Relaxed structures: Hf4AuGeN2

One point defect at a time was put into Hf4AuGeN2: Ge vacancy; Au vacancy. The perfect cell has 32 atoms. Its lattice was held, and the atoms relaxed.

Hf4AuGeN2 (P-6m2), relaxed in r2SCAN+SOC:
{"group": "P-6m2", "cell": {"a": 3.238, "c": 13.614}, "sites": [["Au", "1a", 0, 0, 0], ["Ge", "1d", "1/3", "2/3", 0.5], ["Hf", "2g", 0, 0, 0.346], ["Hf", "2h", "1/3", "2/3", 0.1619], ["N", "2i", "2/3", "1/3", 0.2519]]}

A neutral Ge vacancy in Hf4AuGeN2 (P-6m2), 32-atom cell, relaxed in r2SCAN:
{"group": "P-6m2", "cell": {"a": 6.479, "c": 13.642}, "sites": [["Au", "1c", "1/3", "2/3", 0], ["Au", "3j", 0.3317, 0.1658, 0], ["Ge", "3k", 0.5054, 0.0108, 0.5], ["Hf", "2g", 0, 0, 0.1634], ["Hf", "2h", "1/3", "2/3", 0.3486], ["Hf", "6n", 0.0001, 0.5, 0.163], ["Hf", "6n", 0.3251, 0.1626, 0.3467], ["N", "2i", "2/3", "1/3", 0.2565], ["N", "6n", 0.1689, 0.3377, 0.2526]]}

A neutral Ge vacancy in Hf4AuGeN2 (P-6m2), 32-atom cell, relaxed in PBEsol:
{"group": "P-6m2", "cell": {"a": 6.426, "c": 13.612}, "sites": [["Au", "1c", "1/3", "2/3", 0], ["Au", "3j", 0.3312, 0.1656, 0], ["Ge", "3k", 0.5043, 0.0086, 0.5], ["Hf", "2g", 0, 0, 0.1639], ["Hf", "2h", "1/3", "2/3", 0.3478], ["Hf", "6n", 0, 0.5, 0.1633], ["Hf", "6n", 0.327, 0.1635, 0.3467], ["N", "2i", "2/3", "1/3", 0.2569], ["N", "6n", 0.1683, 0.3367, 0.2534]]}

A neutral Au vacancy in Hf4AuGeN2 (P-6m2), 32-atom cell, relaxed in r2SCAN:
{"group": "P-6m2", "cell": {"a": 6.479, "c": 13.642}, "sites": [["Au", "3j", 0.3256, 0.1628, 0], ["Ge", "1b", 0, 0, 0.5], ["Ge", "3k", 0.5007, 0.0014, 0.5], ["Hf", "2g", 0, 0, 0.1622], ["Hf", "2h", "1/3", "2/3", 0.3458], ["Hf", "6n", 0.003, 0.5015, 0.1594], ["Hf", "6n", 0.3329, 0.1664, 0.3453], ["N", "2i", "2/3", "1/3", 0.25], ["N", "6n", 0.1667, 0.3334, 0.2524]]}

A neutral Au vacancy in Hf4AuGeN2 (P-6m2), 32-atom cell, relaxed in PBEsol:
{"group": "P-6m2", "cell": {"a": 6.426, "c": 13.612}, "sites": [["Au", "3j", 0.3257, 0.1628, 0], ["Ge", "1b", 0, 0, 0.5], ["Ge", "3k", 0.5002, 0.0004, 0.5], ["Hf", "2g", 0, 0, 0.1624], ["Hf", "2h", "1/3", "2/3", 0.3447], ["Hf", "6n", 0.0014, 0.5007, 0.1598], ["Hf", "6n", 0.333, 0.1665, 0.3445], ["N", "2i", "2/3", "1/3", 0.25], ["N", "6n", 0.1669, 0.3338, 0.252]]}

A neutral Au vacancy in Hf4AuGeN2 (P-6m2), 32-atom cell, relaxed in r2SCAN+SOC:
{"group": "P-6m2", "cell": {"a": 6.476, "c": 13.614}, "sites": [["Au", "3j", 0.5047, 0.0094, 0], ["Ge", "1f", "2/3", "1/3", 0.5], ["Ge", "3k", 0.1673, 0.3346, 0.5], ["Hf", "2g", 0, 0, 0.3454], ["Hf", "2i", "2/3", "1/3", 0.162], ["Hf", "6n", 0.1652, 0.3304, 0.1586], ["Hf", "6n", 0.5002, 0.0004, 0.345], ["N", "2h", "1/3", "2/3", 0.2493], ["N", "6n", 0.3331, 0.1666, 0.2518]]}
